Crystal record: GdCu6Al6 (Immm)

The starting structure is Materials Project mp-1225036.

VASP relaxed the atoms and the lattice in PBE+U, with PBE PAW potentials (Al, Cu, Gd), a 520 eV cutoff, Gaussian smearing of 0.1 eV, U = 6 eV on Gd f and 4×4×4 k-points along the computed cell's own vectors. The spins are collinear and spin–orbit coupling is left out, so no moment has an orbital part. An atom's moment is the part within a sphere round it, so the atoms' moments needn't add up to the cell's. In a test, a search of spin orders like the one below ended with antiparallel spins for three in four known antiferromagnets, and with parallel ones for seven in eight ferromagnets.

Computing times, on virtual CPUs of a shared server
Method | k-points | Work | Runs | Total CPU time
PBE+U (VASP) | 4×4×4 | 1 cell of 26 atoms, relaxed | 10 | 30 h
A total includes any relaxation, mostly from another method's geometry, and further runs for band edges, spin states, other properties or references, whose cells and meshes can differ.

The PBE+U formation energy is against the pure elements, each relaxed by the same method, and has no fitted corrections. In a test on known compounds, such values lay typically 0.05 eV per atom from measured enthalpies, and over 0.18 in one case of ten. It doesn't show whether the crystal is stable against other compounds.

The crystal is orthorhombic (Immm). Its 26-atom cell in JSON:
{"lattice_angstrom": [[-2.5518, 4.3134, -4.3727], [2.5518, -4.3134, -4.3727], [-7.6556, -4.3133, -4.3727]], "species": ["Al", "Al", "Al", "Al", "Al", "Al", "Al", "Al", "Al", "Al", "Al", "Al", "Cu", "Cu", "Cu", "Cu", "Cu", "Cu", "Cu", "Cu", "Cu", "Cu", "Cu", "Cu", "Gd", "Gd"], "fractional": [[0.6513, 0.6513, 0.0], [0.3487, 0.3487, 0.0], [0.6532, 0.6734, 0.6734], [0.3468, 0.8266, 0.8266], [0.2028, 0.4528, 0.75], [0.7972, 0.0472, 0.75], [0.6513, 0.1513, 0.5], [0.3487, 0.8487, 0.5], [0.6532, 0.1734, 0.1734], [0.3468, 0.3266, 0.3266], [0.2028, 0.9528, 0.25], [0.7972, 0.5472, 0.25], [0.0, 0.5, 0.0], [0.0, 0.75, 0.75], [0.5, 0.25, 0.75], [0.5, 0.0, 0.0], [0.2315, 0.1342, 0.6342], [0.7685, 0.3658, 0.8658], [0.0, 0.0, 0.5], [0.0, 0.25, 0.25], [0.5, 0.75, 0.25], [0.5, 0.5, 0.5], [0.2315, 0.6342, 0.1342], [0.7685, 0.8658, 0.3658], [0.0, 0.0, 0.0], [0.0, 0.5, 0.5]]}

Spin moments in μB, in the same order of atoms:
PBE+U: 0.00 0.00 0.00 0.00 0.00 0.00 0.00 0.00 0.00 0.00 0.00 0.00 0.00 0.00 0.00 0.00 0.00 0.00 0.00 0.00 0.00 0.00 0.00 0.00 6.94 −6.94

Property | Method and value
Net spin moment of the 26-atom cell | PBE+U gives 0.00 μB
Formation energy | PBE+U gives −0.348 eV/atom
Volume | PBE+U gives 14.81 Å³ per atom

In PBE+U the state given has antiparallel spins that cancel, and no gap or one of under 0.1 eV. Its spins started with sizes of 7 μB on Gd. The cell was doubled to hold this order. The crystal was first relaxed from a start with parallel spins, and two other patterns of signs were then tried at that geometry. The lower lay 6 meV per atom of Gd below the first state, so it was relaxed in its turn and is the one given. The first had parallel spins, with a net moment of 14.28 μB for this cell. So small a difference leaves the true order open. The relaxation kept the symmetry of the atoms and their starting spins. Any distortions of under 0.02 Å were then averaged out.